Crystal record: La4YCu5 (P4/mmm)

The starting structure is a calculated one from the Alexandria database (agm006113516).

How was it computed?
Structure relaxed by r2SCAN in our DFT code. Also run on that structure: the hybrid HSE06 (our DFT code). Relaxed separately: PBEsol (our DFT code) and the machine-learned potential PET-OMat-S.

Computing times, on virtual CPUs of a shared Intel Xeon server
Method | k-points | One run
r2SCAN (our DFT code) | 8×8×2 | 96 s on 1 CPU
r2SCAN (VASP) | 8×8×2 | not given
PBEsol (our DFT code) | 8×8×2 | 80 s on 1 CPU
r2SCAN+SOC (our DFT code) | 8×8×2 | 2.5 min on 2 CPUs
HSE06 (our DFT code) | 8×8×2 | 1.8 min on 6 CPUs
HSEsol (our DFT code) | 8×8×2 | 82 s on 6 CPUs
PET-OMat-S | n/a | under 1 s on 1 CPU
One run is the wall time to compute the 10-atom cell from scratch, at fixed geometry with those k-points, plus any analysis of its bands, orbitals and charges, which differs between methods.

HSE06 tends to make a metal's bands too wide and its moments too large, so a GGA is often nearer to measurement. The density of states is a broadened average over interpolated bands, and can be 20% or more from the value at the Fermi level itself.

What does the calculation predict?
Formation energy (eV/atom): r2SCAN gives −0.137, PBEsol gives −0.104, PET-OMat-S gives −0.152
Volume per atom (Å³): r2SCAN gives 23.48, PBEsol gives 22.42, PET-OMat-S gives 23.68
Bulk modulus (GPa): PBEsol gives 63, PET-OMat-S gives 56
Density of states at E_F (states/eV per atom): r2SCAN gives 0.79, HSE06 gives 0.65, PBEsol gives 0.96
Highest phonon at Γ (cm⁻¹): PBEsol gives 148, PET-OMat-S gives 143

It has no band gap in r2SCAN. It has none in HSE06 or HSEsol either.

What is known of its stability?
At 0 K, PBEsol finds no imaginary vibration at the zone centre, though PET-OMat-S finds it unstable, with imaginary vibration in a supercell of 40 atoms (down to 31i cm⁻¹).

Where are the atoms?
The crystal is tetragonal (P4/mmm). Its primitive cell in fractional coordinates:
a, b, c = 3.586, 3.586, 18.26 Å; α, β, γ = 90°, 90°, 90°
Cu 0.5 0.5 0.5
Cu 0.5 0.5 0.086
Cu 0.5 0.5 0.914
Cu 0.5 0.5 0.2969
Cu 0.5 0.5 0.7031
Y 0 0 0
La 0 0 0.1944
La 0 0 0.8056
La 0 0 0.3983
La 0 0 0.6017